BaMn3O4 (Cmmm)

This crystal was modelled from BaCu3O4 (Cmmm) by replacing Cu by Mn.

The geometry is from PBEsol (VASP, 520 eV cutoff) under symmetry constraints. Single-point runs followed with r2SCAN (VASP) and EV93 (VASP). Values from the machine-learned potential PET-OMat-S follow a separate relaxation.

Computing times, on virtual CPUs of a shared Intel Xeon server
Method | k-points | One run
PBEsol (VASP) | 8×8×10 | not given
EV93 (VASP) | 8×8×10 | not given
r2SCAN (VASP) | 8×8×10 | not given
PET-OMat-S | n/a | under 1 s on 1 CPU
PBEsol+DMFT (w2dynamics) | 10×8×8 | 24 min on 8 CPUs
One run is the wall time to compute the 8-atom cell from scratch, at fixed geometry with those k-points, plus any analysis of its bands, orbitals and charges, which differs between methods. DMFT's k-points and times are for primitive cells, which can have fewer atoms, and one run covers its bands and all the iterations of its loop.

In a related crystal, the spin moment per atom still moved on a denser k-mesh. PBEsol often misses the gap of magnetic compounds like this one. The formation energy's elemental references include antiferromagnetic fcc Mn. EV93 is Engel and Vosko's GGA, whose exchange was fitted to atoms' potentials and not to energies. The density of states is a broadened average over interpolated bands, and can be 20% or more from the value at the Fermi level itself. The spins were started parallel, and another order may lie lower.

The crystal is orthorhombic (Cmmm). Its primitive cell in extended XYZ format, in Å:
8
Lattice="2.7584 -5.5429 0 2.7584 5.5429 0 0 0 3.8061" pbc="T T T"
O 4.111 -1.433 1.903
O 1.406 1.433 1.903
O 4.111 1.433 1.903
O 1.406 -1.433 1.903
Mn 2.758 0 1.903
Mn 2.758 -2.791 1.903
Mn 2.758 2.791 1.903
Ba 0 0 0

Property | Method and value
Formation energy (eV/atom) | PBEsol gives −1.666
Spin moment per atom (μB) | PBEsol gives 1.31, r2SCAN gives 1.40, EV93 gives 1.34
Volume per atom (Å³) | PBEsol gives 14.55, PET-OMat-S gives 17.25
Bulk modulus (GPa) | PET-OMat-S gives 65
Density of states at E_F (states/eV per atom) | PBEsol gives 0.43, r2SCAN gives 0.32, EV93 gives 0.36

It has no band gap in PBEsol, and the states at the Fermi level are mainly Mn d. The hybrid HSE06 in the program VASP has no result, as it failed a test of convergence. Dynamical mean-field theory (PBEsol+DMFT in w2dynamics; U = 6.8 eV and J = 0.76 eV on Mn d; a static U of 8 eV on O p) describes the paramagnet at 600 K. Such results depend on U and J, and a gap is typically 0.6 eV off. The paramagnet is an insulator, whose states are 58% Mn d just below the gap and 44% just above. It has a gap of about 0.7 eV and unscreened d moments of up to 4.7 μB.

At 0 K, PET-OMat-S finds it unstable, with imaginary vibration in a supercell of 64 atoms (down to 70i cm⁻¹).